Relaxed structures: ZrTiSi2Se2

One point defect at a time was put into ZrTiSi2Se2: Ti vacancy; Zr vacancy; Se interstitial. The perfect cell has 48 atoms. Its lattice was held, and the atoms relaxed.

ZrTiSi2Se2 (P4mm), relaxed in r2SCAN+D3(BJ)-ATM:
{"group": "P4mm", "cell": {"a": 3.52, "c": 8.462}, "sites": [["Se", "1a", 0, 0, 0.6133], ["Se", "1b", 0.5, 0.5, 0.875], ["Si", "2c", 0, 0.5, 0.2611], ["Ti", "1b", 0.5, 0.5, 0.4981], ["Zr", "1a", 0, 0, 0.004]]}

A neutral Ti vacancy in ZrTiSi2Se2 (P4mm), 48-atom cell, relaxed in r2SCAN:
{"group": "I4mm", "cell": {"a": 9.955, "c": 17.353}, "sites": [["Se", "2a", 0, 0, 0.0583], ["Se", "2a", 0, 0, 0.5611], ["Se", "4b", 0, 0.5, 0.0575], ["Se", "8c", 0.2497, 0.2497, 0.56], ["Se", "8d", 0, 0.249, 0.1961], ["Se", "8d", 0, 0.257, 0.7002], ["Si", "8c", 0.1239, 0.1239, 0.8686], ["Si", "8c", 0.1249, 0.1249, 0.3697], ["Si", "16e", 0.1241, 0.3746, 0.3697], ["Ti", "2a", 0, 0, 0.2529], ["Ti", "4b", 0, 0.5, 0.2515], ["Ti", "8c", 0.2487, 0.2487, 0.7527], ["Zr", "8d", 0, 0.2489, 0.4962], ["Zr", "8d", 0, 0.2494, 0.9953]]}

A neutral Ti vacancy in ZrTiSi2Se2 (P4mm), 48-atom cell, relaxed in PBEsol:
{"group": "I4mm", "cell": {"a": 9.983, "c": 16.238}, "sites": [["Se", "2a", 0, 0, 0.0675], ["Se", "2a", 0, 0, 0.568], ["Se", "4b", 0, 0.5, 0.0665], ["Se", "8c", 0.2495, 0.2495, 0.5682], ["Se", "8d", 0, 0.25, 0.1883], ["Se", "8d", 0, 0.252, 0.6934], ["Si", "8c", 0.1244, 0.1244, 0.8679], ["Si", "8c", 0.125, 0.125, 0.3691], ["Si", "16e", 0.1238, 0.3746, 0.3691], ["Ti", "2a", 0, 0, 0.2444], ["Ti", "4b", 0, 0.5, 0.2434], ["Ti", "8c", 0.2494, 0.2494, 0.7448], ["Zr", "8d", 0, 0.2488, 0.5035], ["Zr", "8d", 0, 0.2496, 0.0023]]}

A neutral Ti vacancy in ZrTiSi2Se2 (P4mm), 48-atom cell, relaxed in r2SCAN+D3(BJ)-ATM:
{"group": "I4mm", "cell": {"a": 9.956, "c": 16.924}, "sites": [["Se", "2a", 0, 0, 0.0621], ["Se", "2a", 0, 0, 0.5639], ["Se", "4b", 0, 0.5, 0.0608], ["Se", "8c", 0.2496, 0.2496, 0.5633], ["Se", "8d", 0, 0.2496, 0.1929], ["Se", "8d", 0, 0.2549, 0.6971], ["Si", "8c", 0.1242, 0.1242, 0.8687], ["Si", "8c", 0.125, 0.125, 0.3694], ["Si", "16e", 0.124, 0.3746, 0.3695], ["Ti", "2a", 0, 0, 0.2493], ["Ti", "4b", 0, 0.5, 0.2484], ["Ti", "8c", 0.2485, 0.2485, 0.7496], ["Zr", "8d", 0, 0.2489, 0.4991], ["Zr", "8d", 0, 0.2496, 0.9983]]}

A neutral Zr vacancy in ZrTiSi2Se2 (P4mm), 48-atom cell, relaxed in r2SCAN:
{"group": "I4mm", "cell": {"a": 9.955, "c": 17.353}, "sites": [["Se", "2a", 0, 0, 0.196], ["Se", "2a", 0, 0, 0.6964], ["Se", "4b", 0, 0.5, 0.1965], ["Se", "8c", 0.2497, 0.2497, 0.6954], ["Se", "8d", 0, 0.2492, 0.5556], ["Se", "8d", 0, 0.2496, 0.0593], ["Si", "8c", 0.1233, 0.1233, 0.3695], ["Si", "8c", 0.1252, 0.1252, 0.8701], ["Si", "16e", 0.1246, 0.3749, 0.8699], ["Ti", "8d", 0, 0.2491, 0.753], ["Ti", "8d", 0, 0.2492, 0.2528], ["Zr", "2a", 0, 0, 0.9969], ["Zr", "4b", 0, 0.5, 0.498], ["Zr", "8c", 0.2471, 0.2471, 0.497]]}

A neutral Zr vacancy in ZrTiSi2Se2 (P4mm), 48-atom cell, relaxed in PBEsol:
{"group": "I4mm", "cell": {"a": 9.983, "c": 16.238}, "sites": [["Se", "2a", 0, 0, 0.189], ["Se", "2a", 0, 0, 0.6898], ["Se", "4b", 0, 0.5, 0.1886], ["Se", "8c", 0.2497, 0.2497, 0.6883], ["Se", "8d", 0, 0.2457, 0.5635], ["Se", "8d", 0, 0.2501, 0.068], ["Si", "8c", 0.1236, 0.1236, 0.3705], ["Si", "8c", 0.125, 0.125, 0.8697], ["Si", "16e", 0.1243, 0.3749, 0.8697], ["Ti", "8d", 0, 0.2486, 0.745], ["Ti", "8d", 0, 0.2492, 0.2457], ["Zr", "2a", 0, 0, 0.0041], ["Zr", "4b", 0, 0.5, 0.0055], ["Zr", "8c", 0.2486, 0.2486, 0.5042]]}

A neutral Zr vacancy in ZrTiSi2Se2 (P4mm), 48-atom cell, relaxed in r2SCAN+D3(BJ)-ATM:
{"group": "I4mm", "cell": {"a": 9.956, "c": 16.924}, "sites": [["Se", "2a", 0, 0, 0.1928], ["Se", "2a", 0, 0, 0.6939], ["Se", "4b", 0, 0.5, 0.1934], ["Se", "8c", 0.2497, 0.2497, 0.6925], ["Se", "8d", 0, 0.2476, 0.5589], ["Se", "8d", 0, 0.2499, 0.0627], ["Si", "8c", 0.1234, 0.1234, 0.3695], ["Si", "8c", 0.1252, 0.1252, 0.87], ["Si", "16e", 0.1245, 0.375, 0.8698], ["Ti", "8d", 0, 0.2488, 0.75], ["Ti", "8d", 0, 0.2495, 0.2499], ["Zr", "2a", 0, 0, 0.9999], ["Zr", "4b", 0, 0.5, 0.0011], ["Zr", "8c", 0.2474, 0.2474, 0.4999]]}

A neutral Se interstitial in ZrTiSi2Se2 (P4mm), 48-atom cell, relaxed in r2SCAN:
49
Lattice="-7.039 -7.039 0 7.039 -7.039 0 0 7.039 8.6765" pbc="T T T"
Se -5.279 -5.274 0.942
Se -1.782 -8.769 0.974
Se 1.76 -8.779 0.969
Se 1.76 -5.273 1.044
Se -1.738 -1.73 0.974
Se -1.803 -5.287 1.051
Se 5.322 -5.287 1.051
Se 1.76 -1.771 1.417
Se 0.024 -10.511 3.372
Se -3.52 -6.982 3.417
Se 0.005 -7.009 3.373
Se 3.515 -7.009 3.373
Se -3.543 -3.472 3.372
Se -0.053 -3.458 3.367
Se 3.573 -3.458 3.367
Se 0 0.057 3.417
Ti 1.76 -5.063 4.275
Ti -1.768 -8.745 4.368
Ti -1.78 -5.234 4.385
Ti -1.752 -1.706 4.368
Ti 1.76 -1.705 4.388
Ti -1.739 1.805 4.385
Ti 1.76 1.771 4.395
Ti -5.279 -1.781 4.514
Se 1.76 -6.715 6.152
Si -0.078 -5.125 6.34
Si 3.597 -5.125 6.34
Si -3.379 -1.773 6.338
Si 6.898 -1.773 6.338
Si 1.76 3.377 6.332
Si -1.752 -6.993 6.38
Si -3.504 -5.281 6.417
Si -1.777 -3.477 6.397
Si 5.297 -3.477 6.397
Si 1.76 -3.443 6.36
Si -0.002 -1.713 6.384
Si 3.522 -1.713 6.384
Si -1.767 0.046 6.38
Si 1.76 0.02 6.407
Si -0.015 1.758 6.417
Si -5.279 -1.808 7.72
Zr 0.007 -7.002 8.484
Zr 0.007 -3.489 8.543
Zr 3.513 -3.489 8.543
Zr -3.527 0.037 8.484
Zr -3.482 -3.568 8.62
Zr -0.008 0.013 8.569
Zr 3.528 0.013 8.569
Zr -0.037 3.471 8.62

A neutral Se interstitial in ZrTiSi2Se2 (P4mm), 48-atom cell, relaxed in PBEsol:
49
Lattice="-7.059 -7.059 0 7.059 -7.059 0 0 7.059 8.1189" pbc="T T T"
Zr 0.004 -10.553 0.015
Zr 3.526 -10.553 0.015
Zr -0.007 -7.039 0.032
Zr 3.536 -7.039 0.032
Zr -0.019 -3.542 0.042
Zr 3.549 -3.542 0.042
Se -1.776 -8.79 1.07
Se 1.765 -8.797 1.082
Se -5.294 -5.273 1.057
Se -1.791 -5.282 1.125
Se 1.765 -5.269 1.086
Se 5.321 -5.282 1.125
Se -1.754 -1.731 1.07
Se 1.765 -1.765 1.375
Se 0.016 -10.547 3.048
Se -3.532 -7.026 3.047
Se -3.546 -3.488 3.048
Se -0.037 -3.475 3.037
Se 3.567 -3.475 3.037
Se 0.003 0.033 3.047
Se 0.019 -7.024 3.05
Se 3.511 -7.024 3.05
Ti -1.796 -8.774 3.946
Ti 1.765 -5.073 3.886
Ti -1.734 -1.715 3.946
Ti -5.294 -5.313 3.953
Ti -1.78 -5.259 3.972
Ti 5.309 -5.259 3.972
Ti 1.765 -1.721 4.031
Ti -5.294 -1.788 4.143
Se 1.765 -6.705 5.75
Si -0.079 -5.137 5.946
Si 3.608 -5.137 5.946
Si -3.32 -1.758 5.9
Si 6.849 -1.758 5.9
Si 1.765 3.3 5.903
Si -1.768 -7.006 5.971
Si -3.501 -5.306 5.993
Si -1.771 -3.495 5.981
Si 1.765 -3.452 5.982
Si 5.301 -3.495 5.981
Si -0.004 -1.719 5.986
Si 3.533 -1.719 5.986
Si 1.765 0.021 6
Si -1.762 0.053 5.971
Si -0.029 1.753 5.993
Si -5.294 -1.808 7.051
Zr 0.021 -7.038 8.084
Zr -3.55 0.021 8.084

A neutral Se interstitial in ZrTiSi2Se2 (P4mm), 48-atom cell, relaxed in r2SCAN+D3(BJ)-ATM:
49
Lattice="-7.0396 -7.0396 0 7.0396 -7.0396 0 0 7.0396 8.4618" pbc="T T T"
Se -1.775 -8.768 1.008
Se 1.76 -8.778 1.001
Se -5.28 -5.268 0.975
Se -1.744 -1.728 1.008
Se -1.799 -5.281 1.08
Se 1.76 -5.267 1.073
Se 5.319 -5.281 1.08
Se 1.76 -1.754 1.397
Se -0.049 -3.462 3.23
Se 3.568 -3.462 3.23
Se 0.023 -10.51 3.254
Se -3.525 -6.987 3.277
Se 0.01 -7.012 3.252
Se 3.51 -7.012 3.252
Se -3.542 -3.471 3.254
Se 0.006 0.052 3.277
Ti 1.76 -5.068 4.104
Ti -1.777 -8.748 4.203
Ti -1.781 -5.241 4.221
Ti 5.3 -5.241 4.221
Ti -1.742 -1.708 4.203
Ti 1.76 -1.713 4.236
Ti 1.76 1.762 4.235
Ti -5.28 -1.789 4.399
Se 1.76 -6.693 6
Si -1.756 -6.99 6.223
Si -0.078 -5.125 6.186
Si 3.598 -5.125 6.186
Si -1.773 -3.482 6.239
Si 5.293 -3.482 6.239
Si 1.76 -3.445 6.204
Si -3.341 -1.764 6.173
Si 6.861 -1.764 6.173
Si -0.003 -1.713 6.226
Si 3.522 -1.713 6.226
Si -1.764 0.05 6.223
Si 1.76 3.329 6.18
Si -3.5 -5.285 6.261
Si 1.76 0.019 6.251
Si -0.02 1.755 6.261
Si -5.28 -1.805 7.434
Zr 0.012 -7.011 8.332
Zr -3.531 0.029 8.332
Zr 0.008 -3.489 8.383
Zr 3.512 -3.489 8.383
Zr -0.008 0.016 8.413
Zr 3.527 0.016 8.413
Zr -3.489 -3.548 8.459
Zr -0.031 3.491 8.459
